Crystal record: RuTiAlN (P63mc)

RuTiAlN was modelled from ZrTiAlN (P63mc; itself made from Ti2AlN by substitution) by replacing Zr by Ru.

Our DFT code relaxed the cell in PBEsol, with our DFT code's soft PAW datasets, plane waves to 420 eV, Gaussian smearing of 0.1 eV. A copy was also relaxed with the machine-learned potential PET-MAD-S 1.6, r2SCAN (our DFT code) and LDA (Quantum ESPRESSO).

Computing times, on virtual CPUs of a shared Intel Xeon (Granite Rapids) server
Method | k-points | One run
PBEsol (our DFT code) | 13×13×3 | 36 s on 1 CPU
LDA (Quantum ESPRESSO) | 13×13×3 | not given
r2SCAN (our DFT code) | 13×13×3 | 2.6 min on 1 CPU
PET-MAD-S 1.6 | n/a | under 1 s on 1 CPU
One run is the wall time to compute the 8-atom cell from scratch, at fixed geometry with those k-points, plus any analysis of its bands, orbitals and charges, which differs between methods.

The density of states is a broadened average over interpolated bands, and can be 20% or more from the value at the Fermi level itself.

The crystal is hexagonal (P63mc). Its primitive cell in fractional coordinates:
a, b, c = 3.064, 3.064, 12.688 Å; α, β, γ = 90°, 90°, 120°
N 0 0 0.9974
N 0 0 0.4974
Al 0.3333 0.6667 0.7548
Al 0.6667 0.3333 0.2548
Ti 0.3333 0.6667 0.0793
Ti 0.6667 0.3333 0.5793
Ru 0.6667 0.3333 0.9186
Ru 0.3333 0.6667 0.4186

At 0 K, PBEsol finds an imaginary vibration in a supercell of 144 atoms, which may only come from too few k-points, though PBEsol in the program VASP finds no imaginary vibration at the zone centre.

Property | PBEsol | PET-MAD-S 1.6 | r2SCAN | LDA
Formation energy (eV/atom) | −0.564 | −0.612 | −0.567 | −0.695
Volume per atom (Å³) | 12.90 | 12.92 | 13.01 | 12.57
Bulk modulus (GPa) | 160 | 158 | n/a | n/a
Density of states at E_F (states/eV per atom) | 0.91 | n/a | 0.78 | 0.96
Shear modulus (GPa) | 76 | 93 | n/a | n/a
Debye temperature from elasticity (K) | 499 | 549 | n/a | n/a
Highest phonon at Γ (cm⁻¹) | 573 | 515 | 552 | n/a

It has no band gap in PBEsol, and the states at the Fermi level are mainly Ti d and Ru d.